Crystal record: Hg4CdSeTe4 (I-4)

Hg4CdSeTe4 was built from Hg4ZnSeTe4 (I-4; itself made from HgTe by substitution) by replacing Zn by Cd.

Structure relaxed by r2SCAN in the program VASP. Relaxed separately: PBE (GPAW) and the machine-learned potential SevenNet-l3i5.

Computing times, on virtual CPUs of a shared server
Method | k-points | One run
r2SCAN (VASP) | 4×4×4 | not given
r2SCAN (GPAW) | 4×4×4 | 2.3 min on 8 CPUs
PBE (GPAW) | 4×4×4 | 2.9 min on 2 CPUs
SCAN (VASP) | 4×4×4 | not given
HSE03 (VASP) | 3×3×3 | not given
SevenNet-l3i5 | n/a | under 1 s on 1 CPU
One run is the wall time to compute the 10-atom cell from scratch, at fixed geometry with those k-points, plus any analysis of its bands, orbitals and charges, which differs between methods.

data_Hg4CdSeTe4
_symmetry_space_group_name_H-M 'I-4'
_symmetry_Int_Tables_number 82
_cell_length_a 10.267
_cell_length_b 10.267
_cell_length_c 6.502
_cell_angle_alpha 90
_cell_angle_beta 90
_cell_angle_gamma 90
loop_
_atom_site_label
_atom_site_fract_x
_atom_site_fract_y
_atom_site_fract_z
Cd1 0.5 0 0.25
Se1 0 0 0
Te1 0.5996 0.2036 0.0014
Hg1 0.0962 0.1949 0.2349

Cd has 4 Te at 2.83 Å; Hg has 1 Se at 2.70 and 3 Te at 2.83 to 2.85 Å.

Formation energy (eV/atom): r2SCAN gives −0.271, PBE gives −0.258, SevenNet-l3i5 gives −0.235
Volume per atom (Å³): r2SCAN gives 34.27, PBE gives 35.31, SevenNet-l3i5 gives 35.63
Bulk modulus (GPa): SevenNet-l3i5 gives 35
Highest TO phonon at Γ (cm⁻¹): SevenNet-l3i5 gives 145

It has no band gap in r2SCAN. The force field Stillinger-Weber disagrees on the highest TO phonon at Γ, giving 200 cm⁻¹.

At 0 K, local-orbital PBEsol in the program SIESTA finds no imaginary vibration at the zone centre.